Relaxed structures: Sc3ZrPd12

In Sc3ZrPd12, one Sc atom in 6 (site 2 of 2) was replaced by Ti or Ta. All runs used one cell of 32 atoms, in which the atoms and the lattice relaxed.

Sc3ZrPd12 (P4/mmm), relaxed in r2SCAN+rVV10:
{"group": "P4/mmm", "cell": {"a": 3.965, "c": 15.839}, "sites": [["Pd", "1c", 0.5, 0.5, 0], ["Pd", "1d", 0.5, 0.5, 0.5], ["Pd", "2h", 0.5, 0.5, 0.2501], ["Pd", "4i", 0, 0.5, 0.1249], ["Pd", "4i", 0, 0.5, 0.3751], ["Sc", "1a", 0, 0, 0], ["Sc", "2g", 0, 0, 0.2478], ["Zr", "1b", 0, 0, 0.5]]}

Ti substituting for Sc (site 2 of 2) in Sc3ZrPd12 (P4/mmm), 1 in 6, relaxed in r2SCAN:
{"group": "I4mm", "cell": {"a": 5.616, "c": 31.727}, "sites": [["Pd", "4b", 0, 0.5, 0.1252], ["Pd", "4b", 0, 0.5, 0.251], ["Pd", "4b", 0, 0.5, 0.3749], ["Pd", "4b", 0, 0.5, 0.499], ["Pd", "8c", 0.2469, 0.2469, 0.9359], ["Pd", "8c", 0.2472, 0.2472, 0.8137], ["Pd", "8c", 0.2497, 0.2497, 0.562], ["Pd", "8c", 0.2497, 0.2497, 0.1881], ["Sc", "2a", 0, 0, 0.1236], ["Sc", "2a", 0, 0, 0.3761], ["Sc", "2a", 0, 0, 0.4998], ["Sc", "2a", 0, 0, 0.6238], ["Sc", "2a", 0, 0, 0.9999], ["Ti", "2a", 0, 0, 0.8771], ["Zr", "2a", 0, 0, 0.2505], ["Zr", "2a", 0, 0, 0.75]]}

Ti substituting for Sc (site 2 of 2) in Sc3ZrPd12 (P4/mmm), 1 in 6, relaxed in PBEsol:
{"group": "I4mm", "cell": {"a": 5.574, "c": 31.479}, "sites": [["Pd", "4b", 0, 0.5, 0.125], ["Pd", "4b", 0, 0.5, 0.251], ["Pd", "4b", 0, 0.5, 0.375], ["Pd", "4b", 0, 0.5, 0.4991], ["Pd", "8c", 0.247, 0.247, 0.936], ["Pd", "8c", 0.2473, 0.2473, 0.8138], ["Pd", "8c", 0.2497, 0.2497, 0.562], ["Pd", "8c", 0.2497, 0.2497, 0.188], ["Sc", "2a", 0, 0, 0.1236], ["Sc", "2a", 0, 0, 0.3761], ["Sc", "2a", 0, 0, 0.4998], ["Sc", "2a", 0, 0, 0.6238], ["Sc", "2a", 0, 0, 0.9999], ["Ti", "2a", 0, 0, 0.877], ["Zr", "2a", 0, 0, 0.2504], ["Zr", "2a", 0, 0, 0.7501]]}

Ti substituting for Sc (site 2 of 2) in Sc3ZrPd12 (P4/mmm), 1 in 6, relaxed in r2SCAN+rVV10:
{"group": "I4mm", "cell": {"a": 5.593, "c": 31.593}, "sites": [["Pd", "4b", 0, 0.5, 0.1251], ["Pd", "4b", 0, 0.5, 0.251], ["Pd", "4b", 0, 0.5, 0.3749], ["Pd", "4b", 0, 0.5, 0.499], ["Pd", "8c", 0.247, 0.247, 0.936], ["Pd", "8c", 0.2473, 0.2473, 0.8138], ["Pd", "8c", 0.2497, 0.2497, 0.562], ["Pd", "8c", 0.2497, 0.2497, 0.188], ["Sc", "2a", 0, 0, 0.1236], ["Sc", "2a", 0, 0, 0.3761], ["Sc", "2a", 0, 0, 0.4998], ["Sc", "2a", 0, 0, 0.6238], ["Sc", "2a", 0, 0, 0.9999], ["Ti", "2a", 0, 0, 0.877], ["Zr", "2a", 0, 0, 0.2504], ["Zr", "2a", 0, 0, 0.75]]}

Ta substituting for Sc (site 2 of 2) in Sc3ZrPd12 (P4/mmm), 1 in 6, relaxed in r2SCAN:
{"group": "I4mm", "cell": {"a": 5.617, "c": 31.792}, "sites": [["Pd", "4b", 0, 0.5, 0.1252], ["Pd", "4b", 0, 0.5, 0.2512], ["Pd", "4b", 0, 0.5, 0.3748], ["Pd", "4b", 0, 0.5, 0.4989], ["Pd", "8c", 0.247, 0.247, 0.9358], ["Pd", "8c", 0.2472, 0.2472, 0.8138], ["Pd", "8c", 0.2499, 0.2499, 0.1881], ["Pd", "8c", 0.2499, 0.2499, 0.5621], ["Sc", "2a", 0, 0, 0.0006], ["Sc", "2a", 0, 0, 0.1234], ["Sc", "2a", 0, 0, 0.3762], ["Sc", "2a", 0, 0, 0.5012], ["Sc", "2a", 0, 0, 0.6233], ["Ta", "2a", 0, 0, 0.8769], ["Zr", "2a", 0, 0, 0.2491], ["Zr", "2a", 0, 0, 0.7494]]}

Ta substituting for Sc (site 2 of 2) in Sc3ZrPd12 (P4/mmm), 1 in 6, relaxed in PBEsol:
{"group": "I4mm", "cell": {"a": 5.575, "c": 31.572}, "sites": [["Pd", "4b", 0, 0.5, 0.1251], ["Pd", "4b", 0, 0.5, 0.2511], ["Pd", "4b", 0, 0.5, 0.3748], ["Pd", "4b", 0, 0.5, 0.499], ["Pd", "8c", 0.2473, 0.2473, 0.936], ["Pd", "8c", 0.2475, 0.2475, 0.8137], ["Pd", "8c", 0.2499, 0.2499, 0.1881], ["Pd", "8c", 0.2499, 0.2499, 0.5621], ["Sc", "2a", 0, 0, 0.0005], ["Sc", "2a", 0, 0, 0.1235], ["Sc", "2a", 0, 0, 0.3761], ["Sc", "2a", 0, 0, 0.5011], ["Sc", "2a", 0, 0, 0.6235], ["Ta", "2a", 0, 0, 0.8767], ["Zr", "2a", 0, 0, 0.2492], ["Zr", "2a", 0, 0, 0.7494]]}

Ta substituting for Sc (site 2 of 2) in Sc3ZrPd12 (P4/mmm), 1 in 6, relaxed in r2SCAN+rVV10:
{"group": "I4mm", "cell": {"a": 5.594, "c": 31.668}, "sites": [["Pd", "4b", 0, 0.5, 0.1252], ["Pd", "4b", 0, 0.5, 0.2512], ["Pd", "4b", 0, 0.5, 0.3748], ["Pd", "4b", 0, 0.5, 0.499], ["Pd", "8c", 0.2473, 0.2473, 0.9359], ["Pd", "8c", 0.2474, 0.2474, 0.8138], ["Pd", "8c", 0.2499, 0.2499, 0.1881], ["Pd", "8c", 0.2499, 0.2499, 0.5621], ["Sc", "2a", 0, 0, 0.0005], ["Sc", "2a", 0, 0, 0.1234], ["Sc", "2a", 0, 0, 0.3762], ["Sc", "2a", 0, 0, 0.5011], ["Sc", "2a", 0, 0, 0.6234], ["Ta", "2a", 0, 0, 0.8768], ["Zr", "2a", 0, 0, 0.2492], ["Zr", "2a", 0, 0, 0.7494]]}
